Relaxed structures from a DFT study of interstitial Ru in CdS (F-43m)

They can include metastable forms and reference structures, such as a clean host or a free molecule. Learned potentials proposed many of the starting structures, and made any amorphous part.

A periodic cell (Cd27RuS27, charge +2, atomic moments summing to 1.7 μB), relaxed in r2SCAN:
55
Lattice="-8.8163 0 8.8163 0 8.8163 8.8163 -8.8163 8.8163 0" pbc="T T T"
Cd -2.937 2.923 0.05
Cd -0.065 0.061 0.054
Cd -5.869 5.95 0.252
Cd -2.667 0.294 2.664
Cd -0.061 2.92 2.928
Cd -5.886 2.994 2.978
Cd -8.778 5.899 2.972
S -4.403 4.447 4.393
S -7.318 7.372 4.391
S -10.296 10.29 4.474
Cd -0.268 5.935 5.848
Cd -5.929 0.183 5.916
Cd -8.803 2.974 5.887
Cd -2.996 2.993 5.878
Cd -11.57 5.851 5.926
Cd -5.875 5.906 5.869
Cd -8.777 8.796 5.878
Cd -5.847 11.543 5.852
S -7.339 4.433 7.336
S -4.393 7.369 7.316
S -10.253 7.385 7.369
S -13.218 10.326 7.362
S -7.362 10.277 7.368
S -10.312 13.21 7.362
Cd -5.896 2.977 8.805
Cd -8.808 5.882 8.806
Cd -2.982 5.893 8.778
Cd -5.88 8.787 8.78
Cd -11.731 8.874 8.789
Cd -8.826 11.767 8.814
S -10.292 4.42 10.286
S -13.17 7.431 10.308
S -7.368 7.378 10.259
S -16.176 10.314 10.288
S -10.283 10.311 10.274
S -4.473 10.289 10.291
S -13.207 13.223 10.257
S -7.37 13.212 10.298
S -10.294 16.119 10.289
Cd -5.927 5.852 11.585
Cd -11.758 5.904 11.743
Cd -14.698 8.862 11.744
Cd -8.803 8.872 11.718
Cd -11.726 11.803 11.723
S -10.318 7.427 13.159
S -13.168 10.286 13.167
S -7.368 10.325 13.202
S -16.178 13.24 13.222
S -10.251 13.224 13.2
S -13.723 15.668 13.731
Cd -11.748 8.856 14.693
Ru -15.068 14.362 15.064
S -10.293 10.316 16.168
S -13.22 13.251 16.17
S -16.197 16.199 16.175

A periodic cell (Cd27RuS27, charge +2, atomic moments summing to 3.4 μB), relaxed in r2SCAN:
55
Lattice="-8.8163 0 8.8163 0 8.8163 8.8163 -8.8163 8.8163 0" pbc="T T T"
Cd -2.932 2.911 0.047
Cd -0.126 0.117 0.11
Cd -5.86 5.877 0.181
Cd -2.92 0.046 2.916
Cd -0.098 2.871 2.877
Cd -8.791 5.889 2.944
Cd -5.881 8.803 2.946
Cd -5.878 2.958 2.957
Cd -2.96 5.877 2.957
S -4.409 4.402 4.413
S -7.335 7.338 4.406
S -10.298 10.269 4.443
Cd -5.847 0.202 5.865
Cd -8.797 2.953 5.885
Cd -2.955 2.963 5.885
Cd -11.547 5.878 5.87
Cd -5.875 5.881 5.876
Cd -0.2 5.892 5.882
Cd -8.79 8.801 5.871
Cd -2.953 8.803 5.879
Cd -5.85 11.558 5.878
S -7.335 4.398 7.344
S -4.403 7.335 7.343
S -10.241 7.36 7.379
S -13.188 10.3 7.387
S -7.354 10.258 7.368
S -10.291 13.195 7.377
Cd -5.881 2.956 8.808
Cd -8.79 5.86 8.807
Cd -2.952 5.884 8.801
Cd -11.724 8.823 8.823
Cd -5.869 8.792 8.805
Cd -8.813 11.74 8.823
S -10.302 4.423 10.28
S -7.359 7.349 10.275
S -13.19 7.37 10.302
S -16.148 10.29 10.3
S -10.272 10.278 10.281
S -4.435 10.275 10.293
S -13.189 13.189 10.267
S -7.36 13.198 10.294
S -10.307 16.141 10.308
Cd -5.839 5.891 11.583
Cd -8.816 8.827 11.733
Cd -11.725 11.747 11.738
S -10.301 7.371 13.192
S -13.187 10.256 13.185
S -7.37 10.291 13.202
S -16.12 13.221 13.233
S -10.243 13.188 13.19
S -13.263 16.089 13.307
Ru -14.892 14.696 14.743
S -10.313 10.302 16.144
S -13.258 13.285 16.083
S -16.139 16.19 16.178

A periodic cell (Cd27RuS27, charge +4), relaxed in r2SCAN:
55
Lattice="-8.8163 0 8.8163 0 8.8163 8.8163 -8.8163 8.8163 0" pbc="T T T"
Cd -0.165 0.164 0.159
Cd -2.778 2.777 0.158
Cd -5.886 5.89 0.319
Cd -2.755 0.185 2.76
Cd -0.177 2.762 2.77
Cd -5.886 2.975 2.98
Cd -8.783 5.865 2.975
Cd -2.983 5.873 2.985
Cd -5.875 8.774 2.981
S -4.413 4.395 4.419
S -7.34 7.322 4.413
S -10.278 10.276 4.47
Cd -5.882 0.329 5.883
Cd -8.783 2.974 5.866
Cd -2.979 2.976 5.894
Cd -11.448 5.889 5.874
Cd -5.878 5.871 5.881
Cd -0.318 5.893 5.886
Cd -8.774 8.767 5.885
Cd -2.983 8.775 5.87
Cd -5.88 11.455 5.877
S -7.338 4.39 7.341
S -4.407 7.324 7.343
S -10.254 7.375 7.4
S -7.383 10.245 7.388
S -13.177 10.298 7.401
S -10.307 13.174 7.39
Cd -5.868 2.974 8.786
Cd -8.773 5.867 8.776
Cd -2.975 5.864 8.786
Cd -11.725 8.836 8.846
Cd -5.88 8.769 8.776
Cd -8.832 11.731 8.833
S -10.289 4.45 10.289
S -13.175 7.38 10.32
S -7.395 7.378 10.257
S -16.115 10.273 10.294
S -10.288 10.29 10.287
S -4.459 10.28 10.279
S -13.188 13.177 10.269
S -7.385 13.172 10.312
S -10.282 16.108 10.286
Cd -5.873 5.891 11.455
Cd -8.847 8.839 11.722
Cd -11.74 11.735 11.738
S -10.316 7.383 13.175
S -13.187 10.25 13.186
S -7.396 10.298 13.176
S -10.266 13.176 13.187
S -15.972 13.417 13.428
S -13.373 16.017 13.379
Ru -14.71 14.777 14.72
S -13.418 13.411 15.978
S -16.042 16.037 16.047
S -10.294 10.277 16.11

A periodic cell (Cd27RuS27, charge +4, atomic moments summing to 1.6 μB), relaxed in r2SCAN:
55
Lattice="-8.8163 0 8.8163 0 8.8163 8.8163 -8.8163 8.8163 0" pbc="T T T"
Cd -2.845 2.89 0.118
Cd -0.204 0.231 0.223
Cd -5.888 5.909 0.418
Cd -2.712 0.232 2.724
Cd -0.106 2.853 2.829
Cd -5.874 2.943 3.007
Cd -8.789 5.866 3
Cd -2.953 5.875 3.001
Cd -5.875 8.802 3.008
S -4.406 4.398 4.422
S -7.34 7.331 4.422
S -10.26 10.299 4.459
Cd -11.476 5.921 5.842
Cd -5.879 0.221 5.855
Cd -8.794 2.957 5.868
Cd -2.982 2.961 5.89
Cd -5.875 5.87 5.879
Cd -0.316 5.891 5.868
Cd -8.774 8.788 5.883
Cd -2.967 8.81 5.878
Cd -5.901 11.506 5.856
S -7.349 4.394 7.325
S -4.401 7.339 7.323
S -10.285 7.396 7.373
S -13.198 10.257 7.359
S -7.386 10.287 7.372
S -10.297 13.172 7.376
Cd -5.879 2.947 8.74
Cd -8.807 5.87 8.745
Cd -5.856 8.813 8.744
Cd -2.961 5.884 8.755
Cd -11.737 8.851 8.848
Cd -8.835 11.745 8.847
S -7.421 7.428 10.173
S -13.186 13.172 10.198
S -10.265 4.466 10.308
S -16.103 10.299 10.313
S -10.298 10.301 10.286
S -4.449 10.286 10.283
S -10.277 16.1 10.291
S -13.156 7.409 10.365
S -7.389 13.153 10.356
Cd -5.919 5.891 11.326
Cd -8.838 8.848 11.703
Cd -11.759 11.762 11.713
S -10.297 7.41 13.186
S -13.183 10.289 13.2
S -7.392 10.269 13.198
S -10.286 13.174 13.194
S -16.016 13.437 13.289
S -13.524 15.828 13.398
Ru -14.68 14.496 14.84
S -15.977 15.913 16.041
S -10.301 10.299 16.142
S -13.253 13.314 16.205

A periodic cell (Cd27RuS27), relaxed in r2SCAN:
55
Lattice="-8.8163 0 8.8163 0 8.8163 8.8163 -8.8163 8.8163 0" pbc="T T T"
Cd -2.814 0.44 2.814
Cd -6.02 8.38 2.796
Cd -5.926 3.044 2.897
S -4.407 4.411 4.411
S -7.515 7.117 4.423
S -10.128 10.506 4.43
Cd -5.731 11.2 5.729
Cd -11.883 6.4 5.752
Cd -8.815 8.821 5.805
Cd -2.894 3.041 5.926
Cd -5.925 5.806 5.926
Cd -6.007 0.434 6.009
Cd -2.793 8.381 6.022
S -7.401 4.332 7.405
S -10.273 7.42 7.361
S -7.347 10.212 7.356
S -10.226 13.293 7.41
S -4.418 7.114 7.517
S -13.205 10.503 7.506
Cd -8.82 0.015 8.819
Cd -8.814 5.905 8.818
Cd -11.831 8.818 8.819
Cd -5.798 8.819 8.817
Cd -8.816 11.734 8.819
Cd -14.699 11.889 9.066
Cd -11.745 14.56 9.083
S -13.209 7.113 10.12
S -4.427 10.51 10.133
S -10.229 4.333 10.232
S -7.407 13.298 10.23
S -7.352 7.419 10.279
S -16.112 10.181 10.34
S -10.278 10.209 10.284
S -10.339 16.269 10.339
S -13.223 13.219 10.706
Cd -11.706 5.805 11.711
Cd -9.083 14.565 11.745
Cd -8.816 8.817 11.833
Cd -17.384 11.891 11.752
Cd -5.746 6.398 11.889
Cd -11.902 11.205 11.897
S -10.114 7.113 13.217
S -13.22 9.475 13.224
S -7.504 10.506 13.211
S -15.744 13.219 13.229
Ru -13.223 13.207 13.229
S -10.706 13.224 13.223
S -13.224 16.901 13.228
Cd -9.069 11.893 14.698
Cd -17.368 14.556 14.709
S -13.229 13.226 15.746
S -10.338 10.185 16.115
S -16.117 16.267 16.116
Cd -11.756 11.896 17.382
Cd -14.708 14.564 17.371

A periodic cell (Cd27RuS27, atomic moments summing to 1.8 μB), relaxed in r2SCAN:
55
Lattice="-8.8163 0 8.8163 0 8.8163 8.8163 -8.8163 8.8163 0" pbc="T T T"
Cd -5.866 5.884 0.138
Cd -2.86 0.1 2.831
Cd -0.142 2.818 2.753
Cd -8.822 5.895 2.933
Cd -5.852 2.933 2.958
S -4.393 4.407 4.419
S -7.341 7.343 4.402
S -10.27 10.292 4.428
Cd -5.975 11.54 5.837
Cd -5.809 0.083 5.893
Cd -8.796 2.97 5.887
Cd -0.176 5.825 5.92
Cd -5.875 5.887 5.877
Cd -11.673 5.982 5.86
Cd -8.824 8.793 5.873
Cd -2.946 8.823 5.893
Cd -11.762 11.753 5.889
S -7.33 4.422 7.368
S -4.407 7.344 7.354
S -10.239 7.371 7.412
S -7.38 10.191 7.412
S -13.19 10.321 7.415
S -10.354 13.187 7.433
Cd -8.795 11.759 8.826
Cd -8.763 5.907 8.867
Cd -2.983 5.889 8.859
Cd -11.72 8.849 8.862
Cd -5.867 8.782 8.862
Cd -14.674 11.808 8.856
S -10.341 4.426 10.219
S -16.156 10.24 10.221
S -4.398 10.339 10.228
S -10.245 16.17 10.236
S -13.181 7.373 10.337
S -10.249 10.292 10.344
S -7.347 13.202 10.327
S -7.296 7.335 10.354
S -13.22 13.245 10.351
Cd -14.705 8.826 11.743
Cd -11.731 5.883 11.777
Cd -8.777 8.811 11.791
Cd -11.737 11.78 11.779
Cd -14.598 14.761 11.88
S -16.332 13.182 12.952
S -13.207 10.255 13.211
S -10.265 13.245 13.24
S -13.082 16.331 13.209
S -10.292 7.363 13.25
S -7.325 10.301 13.25
Ru -15.162 14.146 14.672
S -10.289 10.304 16.146
S -13.228 13.394 16.11
S -16.032 16.154 16.14
Cd -8.796 8.796 17.543
Cd -11.809 11.823 17.533

A periodic cell (Cd27RuS27, charge +1, atomic moments summing to 2.6 μB), relaxed in r2SCAN:
55
Lattice="-8.8163 0 8.8163 0 8.8163 8.8163 -8.8163 8.8163 0" pbc="T T T"
Cd -0.113 0.059 0.101
Cd -2.952 2.889 0.078
Cd -5.886 5.926 0.121
Cd -0.095 2.882 2.935
Cd -8.795 5.896 2.943
Cd -2.955 5.894 2.948
Cd -5.886 8.832 2.945
Cd -5.885 2.977 2.951
S -4.416 4.423 4.415
S -7.345 7.356 4.412
S -10.338 10.251 4.446
Cd -5.893 0.174 5.888
Cd -8.83 2.954 5.901
Cd -2.956 2.978 5.884
Cd -11.596 5.898 5.879
Cd -5.893 5.889 5.887
Cd -0.132 5.92 5.876
Cd -8.803 8.827 5.881
Cd -2.952 8.83 5.879
Cd -5.871 11.657 5.858
S -4.414 7.353 7.341
S -7.36 4.412 7.356
S -10.258 7.383 7.381
S -13.208 10.328 7.377
S -7.352 10.3 7.351
S -10.284 13.226 7.353
Cd -5.91 2.952 8.824
Cd -8.832 5.868 8.829
Cd -2.95 5.894 8.793
Cd -5.885 8.824 8.796
Cd -11.752 8.851 8.821
Cd -8.822 11.767 8.82
S -10.311 4.407 10.302
S -13.205 7.382 10.303
S -7.38 7.381 10.258
S -16.181 10.291 10.308
S -10.287 10.304 10.285
S -4.449 10.252 10.331
S -13.205 13.212 10.251
S -7.352 13.227 10.281
S -10.337 16.14 10.334
Cd -5.884 5.894 11.598
Cd -8.824 8.851 11.745
Cd -11.751 11.783 11.745
Cd -11.809 17.609 11.8
S -16.158 13.237 13.138
S -10.307 7.382 13.2
S -13.202 10.282 13.198
S -7.378 10.328 13.204
S -10.253 13.214 13.198
S -13.33 16.075 13.329
Ru -14.918 14.534 14.906
S -13.148 13.246 16.144
S -10.315 10.295 16.173
S -16.187 16.286 16.18

A periodic cell (Cd27RuS27, charge +3, atomic moments summing to 0.8 μB), relaxed in r2SCAN:
55
Lattice="-8.8163 0 8.8163 0 8.8163 8.8163 -8.8163 8.8163 0" pbc="T T T"
Cd -0.122 0.147 0.111
Cd -2.902 2.928 0.079
Cd -5.912 5.943 0.335
Cd -2.662 0.275 2.662
Cd -0.094 2.927 2.892
Cd -5.869 2.969 2.998
Cd -8.776 5.89 2.982
S -4.399 4.44 4.397
S -7.319 7.369 4.39
S -10.281 10.296 4.457
Cd -5.926 0.177 5.912
Cd -8.788 2.986 5.874
Cd -3.008 2.968 5.868
Cd -11.525 5.886 5.914
Cd -5.87 5.906 5.865
Cd -0.355 5.934 5.897
Cd -8.774 8.796 5.868
Cd -5.873 11.481 5.858
S -7.335 4.434 7.329
S -4.392 7.367 7.317
S -10.249 7.405 7.376
S -13.225 10.303 7.361
S -7.38 10.275 7.385
S -10.336 13.173 7.379
Cd -5.882 2.988 8.782
Cd -8.787 5.897 8.784
Cd -2.99 5.889 8.776
Cd -5.867 8.793 8.774
Cd -11.729 8.881 8.798
Cd -8.842 11.756 8.837
S -7.375 7.402 10.248
S -10.287 4.46 10.279
S -13.17 7.428 10.303
S -16.156 10.327 10.294
S -10.298 10.308 10.291
S -4.454 10.295 10.28
S -13.211 13.222 10.26
S -7.378 13.174 10.329
S -10.268 16.112 10.266
Cd -5.919 5.886 11.533
Cd -8.807 8.879 11.717
Cd -11.73 11.809 11.724
Cd -11.772 5.91 11.76
Cd -14.692 8.846 11.754
S -10.313 7.428 13.158
S -13.172 10.293 13.168
S -7.367 10.306 13.212
S -10.259 13.222 13.203
S -16.164 13.313 13.266
S -13.688 15.674 13.693
Cd -11.763 8.843 14.684
Ru -15.008 14.348 15.008
S -10.3 10.326 16.146
S -16.143 16.052 16.123
S -13.261 13.312 16.152

A periodic cell (Cd27RuS27, charge +3, atomic moments summing to 2.5 μB), relaxed in r2SCAN:
55
Lattice="-8.8163 0 8.8163 0 8.8163 8.8163 -8.8163 8.8163 0" pbc="T T T"
Cd -0.118 0.151 0.104
Cd -2.91 2.956 0.055
Cd -5.878 5.897 0.311
Cd -2.672 0.317 2.668
Cd -0.08 2.946 2.886
Cd -5.89 2.959 3.003
Cd -8.782 5.9 2.97
Cd -2.98 5.904 2.963
Cd -5.897 8.85 2.956
S -4.414 4.417 4.412
S -7.331 7.359 4.404
S -10.268 10.321 4.462
Cd -5.912 0.152 5.908
Cd -8.777 2.95 5.882
Cd -3.009 2.959 5.888
Cd -11.47 5.833 5.909
Cd -5.876 5.898 5.872
Cd -0.341 5.905 5.87
Cd -8.777 8.803 5.874
Cd -2.971 8.851 5.89
Cd -5.872 11.546 5.868
S -7.332 4.411 7.332
S -4.405 7.356 7.332
S -10.246 7.384 7.375
S -13.219 10.258 7.366
S -7.37 10.279 7.375
S -10.335 13.175 7.385
Cd -5.885 2.952 8.778
Cd -8.782 5.88 8.784
Cd -2.978 5.897 8.785
Cd -11.727 8.84 8.824
Cd -5.875 8.798 8.78
Cd -8.833 11.75 8.829
S -13.19 13.181 10.241
S -10.302 4.473 10.287
S -13.196 7.419 10.324
S -7.374 7.382 10.257
S -16.162 10.335 10.31
S -10.288 10.29 10.281
S -4.462 10.323 10.264
S -7.383 13.175 10.329
S -10.293 16.134 10.291
Cd -5.905 5.843 11.488
Cd -8.833 8.845 11.722
Cd -11.73 11.767 11.73
S -10.341 7.424 13.181
S -13.193 10.296 13.185
S -7.365 10.257 13.215
S -10.228 13.179 13.183
S -16.136 13.309 13.292
S -13.542 15.744 13.56
Ru -14.979 14.612 14.937
S -13.304 13.33 16.103
S -10.321 10.338 16.153
S -16.235 16.144 16.227

A periodic cell (Cd27RuS27, charge +3, atomic moments summing to 4.2 μB), relaxed in r2SCAN:
55
Lattice="-8.8163 0 8.8163 0 8.8163 8.8163 -8.8163 8.8163 0" pbc="T T T"
Cd -0.116 0.12 0.107
Cd -2.869 2.868 0.096
Cd -5.909 5.906 0.264
Cd -2.848 0.123 2.843
Cd -0.108 2.866 2.858
Cd -5.89 2.972 2.973
Cd -8.809 5.893 2.971
Cd -2.981 5.883 2.972
Cd -5.9 8.807 2.971
S -4.423 4.41 4.421
S -7.356 7.343 4.422
S -10.294 10.291 4.455
Cd -5.895 0.263 5.889
Cd -8.809 2.976 5.889
Cd -2.979 2.972 5.887
Cd -11.522 5.906 5.876
Cd -5.887 5.887 5.882
Cd -0.271 5.903 5.899
Cd -8.808 8.799 5.882
Cd -2.978 8.806 5.891
Cd -5.899 11.51 5.888
S -7.353 4.414 7.349
S -4.423 7.343 7.351
S -10.279 7.385 7.399
S -13.205 10.31 7.395
S -7.396 10.262 7.395
S -10.322 13.194 7.391
Cd -5.897 2.976 8.803
Cd -8.805 5.877 8.799
Cd -2.977 5.892 8.805
Cd -5.885 8.797 8.803
Cd -11.753 8.85 8.848
Cd -8.85 11.751 8.844
S -10.303 4.446 10.295
S -13.204 7.386 10.321
S -7.401 7.384 10.274
S -16.145 10.293 10.301
S -10.303 10.296 10.299
S -4.457 10.292 10.29
S -13.209 13.197 10.276
S -7.393 13.194 10.319
S -10.297 16.137 10.294
Cd -5.885 5.903 11.519
Cd -8.852 8.85 11.745
Cd -11.757 11.754 11.748
S -10.326 7.386 13.196
S -13.207 10.268 13.202
S -7.398 10.311 13.199
S -10.281 13.197 13.203
S -16.111 13.298 13.307
S -13.305 16.109 13.301
Ru -14.709 14.692 14.706
S -10.306 10.295 16.139
S -13.313 13.301 16.104
S -16.116 16.108 16.111

A periodic cell (Cd27RuS27, charge +4), relaxed in r2SCAN:
55
Lattice="-8.8163 0 8.8163 0 8.8163 8.8163 -8.8163 8.8163 0" pbc="T T T"
Cd -2.898 2.904 0.039
Cd -0.026 2.912 2.914
Cd -8.826 5.93 2.935
Cd -11.727 8.816 2.921
Cd -5.946 8.814 2.929
Cd -5.831 2.999 3.014
Cd -2.962 5.89 2.978
S -4.412 4.467 4.449
S -7.347 7.324 4.424
S -10.367 10.346 4.392
Cd -8.854 8.861 5.609
Cd -2.989 2.986 5.87
Cd -5.901 5.881 5.893
Cd -14.741 8.82 5.949
Cd -2.919 8.808 5.934
Cd -8.828 2.909 5.956
S -7.347 4.405 7.345
S -4.416 7.322 7.337
S -13.278 10.353 7.317
S -10.351 13.285 7.299
S -7.48 10.228 7.467
S -10.021 7.695 7.676
Cd -5.96 2.913 8.828
Cd -2.935 5.93 8.829
Cd -5.58 8.88 8.826
Cd -8.805 12.186 8.823
Cd -8.835 17.629 8.837
Cd -8.845 5.639 8.852
Cd -14.713 5.949 8.85
Cd -12.068 8.893 8.86
Ru -8.737 9.06 8.945
S -7.537 7.567 10.137
S -10.193 10.259 10.206
S -13.238 13.206 10.248
S -16.194 10.273 10.303
S -10.298 16.156 10.302
S -10.341 4.396 10.35
S -13.245 7.338 10.352
S -4.388 10.341 10.373
S -7.279 13.278 10.376
Cd -11.91 11.882 11.91
Cd -14.507 14.503 11.959
Cd -8.827 8.896 12.095
S -13.242 10.232 13.25
S -16.219 13.213 13.242
S -10.246 13.202 13.242
S -10.318 7.334 13.255
S -7.284 10.355 13.296
S -13.233 16.21 13.254
Cd -11.975 14.469 14.507
Cd -14.55 11.909 14.576
Cd -8.818 5.942 14.725
S -10.298 10.268 16.193
S -16.175 16.161 16.195
S -13.229 13.214 16.252

A periodic cell (Cd27RuS27, charge +2, atomic moments summing to 3.4 μB), relaxed in r2SCAN:
55
Lattice="-8.8163 0 8.8163 0 8.8163 8.8163 -8.8163 8.8163 0" pbc="T T T"
Cd -2.916 2.926 0.043
Cd -5.871 5.872 0.008
Cd -2.912 5.842 2.95
Cd -8.823 11.74 2.941
Cd -5.871 2.91 2.986
S -4.366 4.361 4.413
S -10.299 10.275 4.397
S -7.308 7.339 4.468
Ru -5.875 8.803 5.838
Cd -8.788 2.898 5.896
Cd -5.846 5.674 5.913
Cd -11.764 5.867 5.896
Cd -14.683 8.791 5.896
Cd -9.007 8.794 5.901
Cd -11.757 11.711 5.906
Cd -8.791 14.679 5.909
S -4.443 7.378 7.338
S -7.313 10.224 7.326
S -7.355 4.356 7.391
S -10.291 7.283 7.397
S -13.215 10.246 7.366
S -10.284 13.194 7.354
Cd -11.759 8.793 8.821
Cd -14.679 11.711 8.819
Cd -8.792 17.595 8.823
Cd -8.808 5.839 8.851
Cd -8.87 11.803 8.9
Cd -11.712 14.642 8.867
Cd -5.894 8.822 9.027
S -10.273 4.38 10.308
S -13.186 7.288 10.294
S -7.366 7.294 10.335
S -10.271 10.231 10.306
S -16.18 10.276 10.286
S -4.373 10.287 10.338
S -13.238 13.2 10.295
S -7.313 13.195 10.313
S -10.279 16.148 10.305
Cd -14.669 8.807 11.592
Cd -11.659 11.827 11.682
Cd -8.873 14.609 11.715
Cd -8.795 8.797 11.805
Cd -14.685 14.682 11.791
Cd -11.767 17.597 11.788
S -10.259 7.288 13.232
S -16.185 13.207 13.217
S -13.218 16.127 13.249
S -13.222 10.242 13.289
S -7.331 10.253 13.251
S -10.271 13.192 13.272
Cd -11.55 8.802 14.721
Cd -14.685 11.931 14.719
S -10.25 10.284 16.22
S -13.184 13.21 16.22
S -16.148 16.131 16.182

A periodic cell (Cd27RuS27, charge +1, atomic moments summing to 2.7 μB), relaxed in r2SCAN:
55
Lattice="-8.8163 0 8.8163 0 8.8163 8.8163 -8.8163 8.8163 0" pbc="T T T"
Cd -2.984 2.979 0.01
Ru -6.057 5.959 2.314
Cd -2.966 0.033 2.933
Cd -0.023 2.945 2.939
Cd -5.815 2.946 3.031
Cd -2.935 5.796 3.031
S -7.223 7.212 4.351
S -10.235 10.216 4.412
S -4.333 4.323 4.575
Cd -0.051 5.847 5.814
Cd -8.769 8.747 5.846
Cd -2.93 8.823 5.9
Cd -5.828 5.827 6.016
Cd -11.654 11.645 5.971
S -10.238 7.266 7.304
S -7.299 10.206 7.307
S -7.365 4.367 7.381
S -4.382 7.356 7.387
S -13.23 10.217 7.372
S -10.241 13.203 7.383
Cd -11.655 8.802 8.718
Cd -8.84 11.611 8.726
Cd -14.676 11.744 8.816
Cd -11.755 14.67 8.82
Cd -8.811 5.846 8.861
Cd -5.861 8.803 8.865
S -10.317 4.398 10.306
S -7.345 7.324 10.296
S -10.285 10.231 10.281
S -16.196 10.3 10.267
S -4.426 10.314 10.301
S -13.217 13.2 10.283
S -10.328 16.204 10.255
S -13.146 7.401 10.375
S -7.467 13.105 10.361
Cd -11.751 11.735 11.727
Cd -14.69 14.679 11.747
Cd -8.814 8.783 11.766
Cd -14.709 8.978 11.767
Cd -9.007 14.734 11.762
S -10.316 7.349 13.225
S -7.383 10.303 13.201
S -16.172 13.209 13.21
S -10.32 13.193 13.233
S -13.227 16.159 13.201
S -13.2 10.303 13.253
Cd -5.87 8.872 14.602
Cd -14.707 11.764 14.674
Cd -8.828 11.756 14.699
Cd -11.784 14.687 14.659
S -16.292 16.288 15.999
S -13.257 13.241 16.143
S -10.333 10.332 16.169
Cd -14.788 14.843 17.287
Cd -8.86 8.866 17.616

A periodic cell (Cd27RuS27, charge +1, atomic moments summing to 2.7 μB), relaxed in r2SCAN:
55
Lattice="-8.8163 0 8.8163 0 8.8163 8.8163 -8.8163 8.8163 0" pbc="T T T"
Cd -2.933 5.807 2.878
Cd -8.819 11.687 2.913
S -4.418 4.356 4.347
S -10.315 10.255 4.386
S -7.434 7.363 4.495
Ru -5.582 8.667 5.246
Cd -2.96 2.921 5.841
Cd -5.906 5.707 5.832
Cd -8.784 14.602 5.845
Cd -5.997 11.63 5.934
Cd -8.952 8.85 5.968
S -7.399 4.358 7.32
S -10.344 7.256 7.332
S -4.554 7.455 7.252
S -13.249 10.257 7.294
S -10.362 13.247 7.319
S -7.507 10.295 7.485
Cd -5.891 2.921 8.746
Cd -2.994 5.947 8.741
Cd -11.766 8.807 8.73
Cd -5.915 14.594 8.698
Cd -8.867 5.827 8.804
Cd -2.969 11.704 8.778
Cd -5.984 8.829 8.91
Cd -8.955 11.839 8.892
S -13.161 7.186 10.109
S -10.288 4.301 10.249
S -16.158 10.249 10.22
S -13.284 13.27 10.188
S -10.339 16.197 10.226
S -7.4 7.263 10.288
S -10.362 10.238 10.29
S -4.436 10.265 10.277
S -7.38 13.251 10.293
Cd -14.581 8.738 11.391
Cd -11.699 11.929 11.591
Cd -8.833 8.793 11.716
Cd -5.928 11.731 11.715
Cd -8.884 14.737 11.673
Cd -2.989 8.807 11.754
Cd -14.738 14.653 11.771
S -10.234 7.219 13.151
S -7.378 10.251 13.185
S -13.099 10.377 13.201
S -16.157 13.111 13.206
S -10.282 13.254 13.191
S -13.256 16.122 13.197
Cd -11.538 8.749 14.614
Cd -5.904 8.793 14.648
Cd -8.843 11.734 14.627
Cd -11.831 14.647 14.672
S -10.268 10.261 16.135
S -13.259 13.108 16.1
S -16.177 16.113 16.108
Cd -8.802 8.784 17.57

A periodic cell (Cd27RuS27, atomic moments summing to 1.8 μB), relaxed in r2SCAN:
55
Lattice="-8.8163 0 8.8163 0 8.8163 8.8163 -8.8163 8.8163 0" pbc="T T T"
Cd -11.707 8.777 2.93
Cd -2.925 5.869 2.965
Cd -8.9 5.955 3.009
Cd -5.894 2.98 3.499
S -10.304 10.31 4.334
S -7.284 7.307 4.359
S -4.288 4.491 4.63
Cd -8.848 8.774 5.715
Cd -8.789 14.666 5.896
Cd -8.89 2.932 5.98
Cd -5.881 5.943 5.975
Cd -14.668 8.719 5.975
Cd -11.659 11.721 5.972
S -7.346 10.235 7.096
S -10.275 7.336 7.254
S -7.356 4.405 7.36
S -4.387 7.372 7.391
S -13.195 10.247 7.361
S -10.192 13.17 7.407
Cd -5.988 8.858 8.741
Cd -5.87 2.926 8.791
Cd -8.85 5.898 8.788
Cd -11.716 8.77 8.799
Cd -8.694 11.606 8.788
Cd -11.731 14.66 8.774
Ru -5.925 11.748 9.736
S -10.32 4.423 10.24
S -13.176 7.279 10.245
S -7.381 7.356 10.246
S -4.32 10.178 10.172
S -16.157 10.257 10.249
S -10.283 16.149 10.249
S -10.242 10.218 10.257
S -13.211 13.204 10.253
S -7.479 13.355 10.261
Cd -8.828 2.953 11.658
Cd -5.886 5.89 11.669
Cd -14.662 8.777 11.658
Cd -11.723 11.722 11.67
Cd -8.787 8.82 11.788
S -13.171 10.214 13.122
S -16.19 13.24 13.125
S -10.255 13.149 13.179
S -13.254 16.184 13.15
S -10.256 7.317 13.252
S -7.418 10.18 13.442
Cd -14.677 11.736 14.481
Cd -11.703 14.738 14.528
Cd -11.746 8.806 14.687
S -13.168 13.218 15.894
S -10.326 10.254 16.211
S -16.111 16.052 16.226
Cd -11.826 11.854 17.555
Cd -14.543 14.539 17.591
Cd -17.602 17.6 17.584

A periodic cell (Cd27RuS27, atomic moments summing to 1.8 μB), relaxed in r2SCAN:
55
Lattice="-8.8163 0 8.8163 0 8.8163 8.8163 -8.8163 8.8163 0" pbc="T T T"
Cd -2.922 2.885 0.058
Cd -2.909 5.803 2.947
Cd -8.707 11.559 2.948
Ru -8.999 8.844 3.851
S -7.324 7.278 4.285
S -4.468 4.427 4.431
S -10.52 10.446 4.456
Cd -8.798 14.624 5.835
Cd -11.721 5.889 5.931
Cd -5.928 5.891 5.899
Cd -5.858 11.735 5.925
Cd -3.103 3.062 6.029
Cd -8.861 8.944 6.415
S -7.398 4.413 7.32
S -4.459 7.358 7.32
S -13.233 10.2 7.357
S -10.262 13.194 7.366
S -10.328 7.256 7.551
S -7.239 10.377 7.598
Cd -5.86 2.971 8.715
Cd -2.989 5.863 8.731
Cd -5.859 14.646 8.826
Cd -8.825 5.774 8.942
Cd -11.814 8.793 8.919
Cd -5.82 8.768 8.949
Cd -8.852 11.809 8.955
S -16.097 10.236 10.098
S -10.294 16.117 10.135
S -13.23 13.2 10.24
S -13.223 7.264 10.333
S -7.345 7.289 10.34
S -10.31 10.261 10.341
S -10.244 4.271 10.383
S -4.353 10.226 10.38
S -7.32 13.221 10.353
Cd -14.703 8.834 11.689
Cd -8.919 14.667 11.712
Cd -8.829 8.781 11.782
Cd -5.867 11.71 11.778
Cd -11.813 11.752 11.768
Cd -14.699 14.611 11.775
Cd -11.724 17.482 11.795
S -10.292 7.291 13.241
S -7.355 10.248 13.241
S -13.263 10.258 13.218
S -16.147 13.123 13.226
S -10.33 13.204 13.226
S -13.241 16.062 13.248
Cd -11.773 8.803 14.657
Cd -8.845 11.743 14.667
Cd -14.698 17.58 14.67
S -10.313 10.264 16.126
S -16.132 16.063 16.121
S -13.175 13.175 16.206
Cd -8.801 8.774 17.5
